Computed properties of W4NiRhAl6 (P-3m1)

This crystal was derived from Nb2IrAl3 (P63/mmc) by replacing 50% of the Ir by Rh in an ordered pattern, then replacing Nb by W, then replacing Ir by Ni.

r2SCAN: meta-GGA DFT (VASP), gave the structure
PBEsol: plane-wave DFT (VASP), relaxed for itself
PET-OMat-S: machine-learned potential, relaxed for itself
MVS: meta-GGA DFT (VASP), at the r2SCAN geometry

Computing times, on virtual CPUs of a shared Intel Xeon server
Method | k-points | One run
r2SCAN (VASP) | 8×8×4 | not given
r2SCAN (GPAW) | 8×8×4 | 22 min on 8 CPUs
PBEsol (VASP) | 8×8×4 | not given
MVS (VASP) | 8×8×4 | not given
PET-OMat-S | n/a | under 1 s on 1 CPU
One run is the wall time to compute the 12-atom cell from scratch, at fixed geometry with those k-points, plus any analysis of its bands, orbitals and charges, which differs between methods.

The properties listed below are for a state with no moment on Ni. MVS is the meta-GGA “made very simple”, a forerunner of SCAN. The density of states is a broadened average over interpolated bands, and can be 20% or more from the value at the Fermi level itself.

Property | r2SCAN | PBEsol | PET-OMat-S | MVS
Formation energy (eV/atom) | −0.348 | −0.295 | −0.255 | n/a
Volume per atom (Å³) | 13.95 | 13.87 | 14.30 | n/a
Bulk modulus (GPa) | n/a | n/a | 180 | n/a
Density of states within 0.4 eV of E_F (states/eV per atom) | 0.34 | 0.38 | n/a | 0.30

It has no band gap in r2SCAN, and the states at the Fermi level are mainly W d.

At 0 K, PET-OMat-S finds no imaginary vibration in a supercell of 48 atoms.

The crystal is trigonal (P-3m1). Its primitive cell in extended XYZ format, in Å:
12
Lattice="5.0321 0 0 -2.5161 4.358 0 0 0 7.6327" pbc="T T T"
Al 2.516 2.876 1.943
Al 0 1.482 5.69
Al -1.232 3.617 5.69
Al 3.748 0.741 1.943
Al 1.284 0.741 1.943
Al 1.232 3.617 5.69
W 0 2.905 0.554
W 2.516 1.453 7.079
W 2.516 1.453 4.352
W 0 2.905 3.281
Rh 0 0 0
Ni 0 0 3.816